Relaxed structures: Pd3Ni4

In Pd3Ni4, the spins of the Ni atoms were started parallel, alternating in sign from one plane of Ni to the next, or absent. Indices refer to the conventional cell of the ordered crystal (R-3m). On the cubic axes of the simpler crystal in which Ni and Pd aren't told apart, (11-20) is of the type {110}. The atoms, the lattice and the sizes of the moments relaxed in each state.

Pd3Ni4 (R-3m), spins ferromagnetic, relaxed in PBE (VASP):
{"group": "R-3m", "cell": {"a": 2.658, "c": 44.614}, "sites": [["Ni", "6c", 0, 0, 0.1448], ["Ni", "6c", 0, 0, 0.4349], ["Pd", "3a", 0, 0, 0], ["Pd", "6c", 0, 0, 0.2797]]}

Pd3Ni4 (started in R-3m), spins alternating (11-20) planes, relaxed in PBE (VASP):
{"group": "C2/m", "cell": {"a": 4.613, "b": 2.66, "c": 14.873, "beta": 95.93}, "sites": [["Ni", "4i", 0.0639, 0.5, 0.6943], ["Ni", "4i", 0.1445, 0, 0.4347], ["Pd", "2a", 0, 0, 0], ["Pd", "4i", 0.2201, 0.5, 0.1615]]}

Pd3Ni4 (R-3m), no spin, relaxed in PBE (VASP):
{"group": "R-3m", "cell": {"a": 2.661, "c": 44.286}, "sites": [["Ni", "6c", 0, 0, 0.145], ["Ni", "6c", 0, 0, 0.4354], ["Pd", "3a", 0, 0, 0], ["Pd", "6c", 0, 0, 0.2795]]}
